Relaxed structures: MgGa2HfO6

A uniaxial stress strained MgGa2HfO6 along [0001]. Positive strain is tensile. The atoms and the rest of the lattice relaxed, so that the only stress is the imposed one.

MgGa2HfO6 (R3), -1.5% uniaxial strain along [0001], relaxed in HSE06 (VASP):
{"group": "R3", "cell": {"a": 5.145, "c": 13.582}, "sites": [["Ga", "3a", 0, 0, 0.2899], ["Ga", "3a", 0, 0, 0.7855], ["Hf", "3a", 0, 0, 0.5022], ["Mg", "3a", 0, 0, 0], ["O", "9b", 0.019, 0.3131, 0.8928], ["O", "9b", 0.0199, 0.7114, 0.3936]]}

MgGa2HfO6 (R3), -1.5% uniaxial strain along [0001], relaxed in PBEsol (VASP):
{"group": "R3", "cell": {"a": 5.154, "c": 13.571}, "sites": [["Ga", "3a", 0, 0, 0.215], ["Ga", "3a", 0, 0, 0.7101], ["Hf", "3a", 0, 0, 0.4971], ["Mg", "3a", 0, 0, 0.9998], ["O", "9b", 0.0399, 0.3544, 0.7739], ["O", "9b", 0.0446, 0.6855, 0.2732]]}

MgGa2HfO6 (R3), -1.5% uniaxial strain along [0001], relaxed in r2SCAN (VASP):
{"group": "R3", "cell": {"a": 5.148, "c": 13.581}, "sites": [["Ga", "3a", 0, 0, 0.2905], ["Ga", "3a", 0, 0, 0.7859], ["Hf", "3a", 0, 0, 0.5027], ["Mg", "3a", 0, 0, 0.9998], ["O", "9b", 0.0187, 0.7105, 0.3932], ["O", "9b", 0.019, 0.3123, 0.8927]]}

MgGa2HfO6 (R3), +1.5% uniaxial strain along [0001], relaxed in HSE06 (VASP):
{"group": "R3", "cell": {"a": 5.112, "c": 13.996}, "sites": [["Ga", "3a", 0, 0, 0.2913], ["Ga", "3a", 0, 0, 0.785], ["Hf", "3a", 0, 0, 0.5004], ["Mg", "3a", 0, 0, 0.9978], ["O", "9b", 0.0175, 0.3142, 0.8933], ["O", "9b", 0.0185, 0.7098, 0.3941]]}

MgGa2HfO6 (R3), +1.5% uniaxial strain along [0001], relaxed in PBEsol (VASP):
{"group": "R3", "cell": {"a": 5.119, "c": 13.984}, "sites": [["Ga", "3a", 0, 0, 0.2153], ["Ga", "3a", 0, 0, 0.7087], ["Hf", "3a", 0, 0, 0.4991], ["Mg", "3a", 0, 0, 0.0021], ["O", "9b", 0.0372, 0.3534, 0.7733], ["O", "9b", 0.0428, 0.6839, 0.2727]]}

MgGa2HfO6 (R3), +1.5% uniaxial strain along [0001], relaxed in r2SCAN (VASP):
{"group": "R3", "cell": {"a": 5.114, "c": 13.994}, "sites": [["Ga", "3a", 0, 0, 0.2145], ["Ga", "3a", 0, 0, 0.708], ["Hf", "3a", 0, 0, 0.4992], ["Mg", "3a", 0, 0, 0.0023], ["O", "9b", 0.0374, 0.3532, 0.7734], ["O", "9b", 0.0421, 0.6839, 0.273]]}

MgGa2HfO6 (R3), +3% uniaxial strain along [0001], relaxed in HSE06 (VASP):
{"group": "R3", "cell": {"a": 5.096, "c": 14.203}, "sites": [["Ga", "3a", 0, 0, 0.2918], ["Ga", "3a", 0, 0, 0.7844], ["Hf", "3a", 0, 0, 0.4998], ["Mg", "3a", 0, 0, 0.9968], ["O", "9b", 0.0166, 0.3148, 0.8936], ["O", "9b", 0.0176, 0.7091, 0.3944]]}

MgGa2HfO6 (R3), +3% uniaxial strain along [0001], relaxed in PBEsol (VASP):
{"group": "R3", "cell": {"a": 5.103, "c": 14.191}, "sites": [["Ga", "3a", 0, 0, 0.2919], ["Ga", "3a", 0, 0, 0.7843], ["Hf", "3a", 0, 0, 0.5002], ["Mg", "3a", 0, 0, 0.9969], ["O", "9b", 0.0163, 0.7087, 0.3942], ["O", "9b", 0.0163, 0.314, 0.8936]]}

MgGa2HfO6 (R3), +3% uniaxial strain along [0001], relaxed in r2SCAN (VASP):
{"group": "R3", "cell": {"a": 5.098, "c": 14.201}, "sites": [["Ga", "3a", 0, 0, 0.2924], ["Ga", "3a", 0, 0, 0.7851], ["Hf", "3a", 0, 0, 0.5], ["Mg", "3a", 0, 0, 0.9967], ["O", "9b", 0.0164, 0.708, 0.394], ["O", "9b", 0.0166, 0.314, 0.8935]]}

MgGa2HfO6 (R3), +3% uniaxial strain along [0001], other dimensions held, relaxed in HSE06 (VASP):
{"group": "R3", "cell": {"a": 5.128, "c": 14.203}, "sites": [["Ga", "3a", 0, 0, 0.2912], ["Ga", "3a", 0, 0, 0.7839], ["Hf", "3a", 0, 0, 0.4998], ["Mg", "3a", 0, 0, 0.9969], ["O", "9b", 0.0159, 0.3151, 0.8938], ["O", "9b", 0.0183, 0.7099, 0.3946]]}

MgGa2HfO6 (R3), +3% uniaxial strain along [0001], other dimensions held, relaxed in PBEsol (VASP):
{"group": "R3", "cell": {"a": 5.136, "c": 14.191}, "sites": [["Ga", "3a", 0, 0, 0.2162], ["Ga", "3a", 0, 0, 0.7087], ["Hf", "3a", 0, 0, 0.4998], ["Mg", "3a", 0, 0, 0.003], ["O", "9b", 0.0346, 0.3525, 0.7729], ["O", "9b", 0.043, 0.6837, 0.2722]]}

MgGa2HfO6 (R3), +3% uniaxial strain along [0001], other dimensions held, relaxed in r2SCAN (VASP):
{"group": "R3", "cell": {"a": 5.131, "c": 14.201}, "sites": [["Ga", "3a", 0, 0, 0.2919], ["Ga", "3a", 0, 0, 0.7845], ["Hf", "3a", 0, 0, 0.5001], ["Mg", "3a", 0, 0, 0.9968], ["O", "9b", 0.0159, 0.3143, 0.8937], ["O", "9b", 0.017, 0.7089, 0.3942]]}
